Relaxed structures: Ta3FeS6

In Ta3FeS6, the spins of the Fe atoms were started parallel, alternating in sign from one plane of Fe to the next, or absent. Indices refer to the conventional cell of the ordered crystal (P6322). The atoms, the lattice and the sizes of the moments relaxed in each state.

Ta3FeS6 (P6322), spins ferromagnetic, relaxed in PBE (Quantum ESPRESSO):
{"group": "P6_322", "cell": {"a": 5.738, "c": 11.68}, "sites": [["Fe", "2c", "1/3", "2/3", 0.25], ["S", "12i", 0.0055, 0.3369, 0.3648], ["Ta", "2a", 0, 0, 0], ["Ta", "4f", "1/3", "2/3", 0.5044]]}

Ta3FeS6 (P6322), spins alternating (0001) planes, relaxed in PBE (Quantum ESPRESSO):
{"group": "P6_322", "cell": {"a": 5.734, "c": 11.679}, "sites": [["Fe", "2c", "1/3", "2/3", 0.25], ["S", "12i", 0.0056, 0.3372, 0.3646], ["Ta", "2a", 0, 0, 0], ["Ta", "4f", "1/3", "2/3", 0.5044]]}

Ta3FeS6 (P6322), no spin, relaxed in PBE (Quantum ESPRESSO):
{"group": "P6_322", "cell": {"a": 5.735, "c": 11.641}, "sites": [["Fe", "2c", "1/3", "2/3", 0.25], ["S", "12i", 0.005, 0.3367, 0.3642], ["Ta", "2a", 0, 0, 0], ["Ta", "4f", "1/3", "2/3", 0.5039]]}
